Relaxed structures: Ga3AlN4

Biaxial strain was applied to Ga3AlN4 in the (001) plane. Positive strain is tensile. Indices refer to the conventional cell of the ordered crystal (Pm). On the hexagonal axes of the simpler crystal in which Al and Ga aren't told apart, (001) is of the type {10-10}. The atoms and the rest of the lattice relaxed, so that the only stress is the imposed one.

Ga3AlN4 (Pm), -2% biaxial strain in the (001) plane, relaxed in PBEsol (VASP):
{"group": "Pm", "cell": {"a": 5.038, "b": 3.101, "c": 5.55, "beta": 90.02}, "sites": [["Al", "1b", 0.9964, 0.5, 0.3334], ["Ga", "1a", 0.4979, 0, 0.1672], ["Ga", "1a", 0.9969, 0, 0.835], ["Ga", "1b", 0.4977, 0.5, 0.664], ["N", "1a", 0.3795, 0, 0.8372], ["N", "1a", 0.8823, 0, 0.1702], ["N", "1b", 0.3689, 0.5, 0.3361], ["N", "1b", 0.8805, 0.5, 0.6568]]}

Ga3AlN4 (Pm), -3% biaxial strain in the (001) plane, relaxed in PBEsol (VASP):
{"group": "Pm", "cell": {"a": 4.987, "b": 3.069, "c": 5.589, "beta": 90.0}, "sites": [["Al", "1b", 0.9955, 0.5, 0.3339], ["Ga", "1a", 0.497, 0, 0.1665], ["Ga", "1a", 0.9958, 0, 0.8357], ["Ga", "1b", 0.4968, 0.5, 0.6634], ["N", "1a", 0.3803, 0, 0.8389], ["N", "1a", 0.8832, 0, 0.1685], ["N", "1b", 0.3699, 0.5, 0.3378], ["N", "1b", 0.8815, 0.5, 0.6552]]}

Ga3AlN4 (Pm), -3% biaxial strain in the (001) plane, other dimensions held, relaxed in PBEsol (VASP):
{"group": "Pm", "cell": {"a": 4.987, "b": 3.069, "c": 5.477, "beta": 90.04}, "sites": [["Al", "1b", 0.9963, 0.5, 0.3334], ["Ga", "1a", 0.498, 0, 0.1673], ["Ga", "1a", 0.9969, 0, 0.8351], ["Ga", "1b", 0.4978, 0.5, 0.6639], ["N", "1a", 0.3795, 0, 0.8371], ["N", "1a", 0.8823, 0, 0.1704], ["N", "1b", 0.3687, 0.5, 0.3358], ["N", "1b", 0.8805, 0.5, 0.6569]]}
